Relaxed structures: Ru2PtNiAl4

In Ru2PtNiAl4, every Pt atom was replaced by Co, Cu, Rh or Ag. Each began in the structure of Ru2PtNiAl4, and the atoms and the lattice relaxed within its symmetry.

Ru2PtNiAl4 (P4mm), relaxed in optB88-vdW (VASP):
{"group": "P4mm", "cell": {"a": 3.043, "c": 11.647}, "sites": [["Al", "1b", 0.5, 0.5, 0.1124], ["Al", "1b", 0.5, 0.5, 0.3842], ["Al", "1b", 0.5, 0.5, 0.6289], ["Al", "1b", 0.5, 0.5, 0.8746], ["Ni", "1a", 0, 0, 0.0015], ["Pt", "1a", 0, 0, 0.2413], ["Ru", "1a", 0, 0, 0.4988], ["Ru", "1a", 0, 0, 0.7581]]}

Ru2PtNiAl4 (P4mm), relaxed in TM (VASP):
{"group": "P4mm", "cell": {"a": 3.01, "c": 11.56}, "sites": [["Al", "1b", 0.5, 0.5, 0.1127], ["Al", "1b", 0.5, 0.5, 0.3828], ["Al", "1b", 0.5, 0.5, 0.6286], ["Al", "1b", 0.5, 0.5, 0.8759], ["Ni", "1a", 0, 0, 0.0017], ["Pt", "1a", 0, 0, 0.2418], ["Ru", "1a", 0, 0, 0.4988], ["Ru", "1a", 0, 0, 0.7578]]}

Ru2PtNiAl4 (P4mm), relaxed in WC (SIESTA):
{"group": "P4mm", "cell": {"a": 3.025, "c": 11.615}, "sites": [["Al", "1b", 0.5, 0.5, 0.1124], ["Al", "1b", 0.5, 0.5, 0.383], ["Al", "1b", 0.5, 0.5, 0.6289], ["Al", "1b", 0.5, 0.5, 0.8759], ["Ni", "1a", 0, 0, 0.0011], ["Pt", "1a", 0, 0, 0.2418], ["Ru", "1a", 0, 0, 0.4992], ["Ru", "1a", 0, 0, 0.7577]]}

Ru2CoNiAl4 (P4mm), relaxed in TM (VASP):
{"group": "P4mm", "cell": {"a": 2.935, "c": 11.513}, "sites": [["Al", "1b", 0.5, 0.5, 0.1265], ["Al", "1b", 0.5, 0.5, 0.3666], ["Al", "1b", 0.5, 0.5, 0.6254], ["Al", "1b", 0.5, 0.5, 0.882], ["Co", "1a", 0, 0, 0.2418], ["Ni", "1a", 0, 0, 0.0066], ["Ru", "1a", 0, 0, 0.4932], ["Ru", "1a", 0, 0, 0.7579]]}

Ru2CuNiAl4 (P4mm), relaxed in PBEsol (our DFT code):
{"group": "P4mm", "cell": {"a": 2.98, "c": 11.527}, "sites": [["Al", "1b", 0.5, 0.5, 0.119], ["Al", "1b", 0.5, 0.5, 0.3767], ["Al", "1b", 0.5, 0.5, 0.626], ["Al", "1b", 0.5, 0.5, 0.8774], ["Cu", "1a", 0, 0, 0.2452], ["Ni", "1a", 0, 0, 0.0048], ["Ru", "1a", 0, 0, 0.4947], ["Ru", "1a", 0, 0, 0.7562]]}

Ru2CuNiAl4 (P4mm), relaxed in TM (VASP):
{"group": "P4mm", "cell": {"a": 2.982, "c": 11.494}, "sites": [["Al", "1b", 0.5, 0.5, 0.1194], ["Al", "1b", 0.5, 0.5, 0.3757], ["Al", "1b", 0.5, 0.5, 0.6254], ["Al", "1b", 0.5, 0.5, 0.878], ["Cu", "1a", 0, 0, 0.2461], ["Ni", "1a", 0, 0, 0.0052], ["Ru", "1a", 0, 0, 0.4941], ["Ru", "1a", 0, 0, 0.7561]]}

Ru2RhNiAl4 (P4mm), relaxed in TM (VASP):
{"group": "P4mm", "cell": {"a": 2.972, "c": 11.646}, "sites": [["Al", "1b", 0.5, 0.5, 0.1178], ["Al", "1b", 0.5, 0.5, 0.3766], ["Al", "1b", 0.5, 0.5, 0.628], ["Al", "1b", 0.5, 0.5, 0.878], ["Ni", "1a", 0, 0, 0.0006], ["Rh", "1a", 0, 0, 0.2419], ["Ru", "1a", 0, 0, 0.4993], ["Ru", "1a", 0, 0, 0.7577]]}

Ru2AgNiAl4 (P4mm), relaxed in optB88-vdW (VASP):
{"group": "P4mm", "cell": {"a": 3.008, "c": 12.352}, "sites": [["Ag", "1a", 0, 0, 0.249], ["Al", "1b", 0.5, 0.5, 0.0976], ["Al", "1b", 0.5, 0.5, 0.4], ["Al", "1b", 0.5, 0.5, 0.6323], ["Al", "1b", 0.5, 0.5, 0.8689], ["Ni", "1a", 0, 0, 0.9896], ["Ru", "1a", 0, 0, 0.5077], ["Ru", "1a", 0, 0, 0.755]]}

Ru2AgNiAl4 (P4mm), relaxed in TM (VASP):
{"group": "P4mm", "cell": {"a": 2.98, "c": 12.189}, "sites": [["Ag", "1a", 0, 0, 0.2489], ["Al", "1b", 0.5, 0.5, 0.0994], ["Al", "1b", 0.5, 0.5, 0.3974], ["Al", "1b", 0.5, 0.5, 0.6319], ["Al", "1b", 0.5, 0.5, 0.8706], ["Ni", "1a", 0, 0, 0.9894], ["Ru", "1a", 0, 0, 0.5073], ["Ru", "1a", 0, 0, 0.755]]}

Ru2AgNiAl4 (P4mm), relaxed in HISS+SOC (our DFT code):
{"group": "P4mm", "cell": {"a": 2.979, "c": 12.191}, "sites": [["Ag", "1a", 0, 0, 0.2503], ["Al", "1b", 0.5, 0.5, 0.0957], ["Al", "1b", 0.5, 0.5, 0.4036], ["Al", "1b", 0.5, 0.5, 0.6329], ["Al", "1b", 0.5, 0.5, 0.8665], ["Ni", "1a", 0, 0, 0.9886], ["Ru", "1a", 0, 0, 0.5086], ["Ru", "1a", 0, 0, 0.7539]]}

Ru2AgNiAl4 (P4mm), relaxed in WC (SIESTA):
{"group": "P4mm", "cell": {"a": 2.995, "c": 12.234}, "sites": [["Ag", "1a", 0, 0, 0.2482], ["Al", "1b", 0.5, 0.5, 0.0994], ["Al", "1b", 0.5, 0.5, 0.3967], ["Al", "1b", 0.5, 0.5, 0.632], ["Al", "1b", 0.5, 0.5, 0.8709], ["Ni", "1a", 0, 0, 0.9905], ["Ru", "1a", 0, 0, 0.5072], ["Ru", "1a", 0, 0, 0.7551]]}

Ru2CoNiAl4 (P4mm), held on the lattice of Ru2PtNiAl4, relaxed in r2SCAN (our DFT code):
{"group": "P4mm", "cell": {"a": 3.016, "c": 11.58}, "sites": [["Al", "1b", 0.5, 0.5, 0.1267], ["Al", "1b", 0.5, 0.5, 0.37], ["Al", "1b", 0.5, 0.5, 0.6253], ["Al", "1b", 0.5, 0.5, 0.8783], ["Co", "1a", 0, 0, 0.2418], ["Ni", "1a", 0, 0, 0.0068], ["Ru", "1a", 0, 0, 0.4934], ["Ru", "1a", 0, 0, 0.7578]]}

Ru2CoNiAl4 (P4mm), held on the lattice of Ru2PtNiAl4, relaxed in PBEsol (our DFT code):
{"group": "P4mm", "cell": {"a": 3.011, "c": 11.562}, "sites": [["Al", "1b", 0.5, 0.5, 0.127], ["Al", "1b", 0.5, 0.5, 0.3691], ["Al", "1b", 0.5, 0.5, 0.6251], ["Al", "1b", 0.5, 0.5, 0.8791], ["Co", "1a", 0, 0, 0.2419], ["Ni", "1a", 0, 0, 0.0067], ["Ru", "1a", 0, 0, 0.4934], ["Ru", "1a", 0, 0, 0.7576]]}

Ru2CoNiAl4 (P4mm), held on the lattice of Ru2PtNiAl4, relaxed in TM (VASP):
{"group": "P4mm", "cell": {"a": 3.01, "c": 11.559}, "sites": [["Al", "1b", 0.5, 0.5, 0.1267], ["Al", "1b", 0.5, 0.5, 0.3686], ["Al", "1b", 0.5, 0.5, 0.6253], ["Al", "1b", 0.5, 0.5, 0.8798], ["Co", "1a", 0, 0, 0.2418], ["Ni", "1a", 0, 0, 0.0068], ["Ru", "1a", 0, 0, 0.4934], ["Ru", "1a", 0, 0, 0.7578]]}

Ru2CoNiAl4 (P4mm), held on the lattice of Ru2PtNiAl4, relaxed in HISS+SOC (our DFT code):
{"group": "P4mm", "cell": {"a": 3.003, "c": 11.497}, "sites": [["Al", "1b", 0.5, 0.5, 0.1277], ["Al", "1b", 0.5, 0.5, 0.3739], ["Al", "1b", 0.5, 0.5, 0.6247], ["Al", "1b", 0.5, 0.5, 0.8742], ["Co", "1a", 0, 0, 0.2417], ["Ni", "1a", 0, 0, 0.0068], ["Ru", "1a", 0, 0, 0.4938], ["Ru", "1a", 0, 0, 0.7572]]}
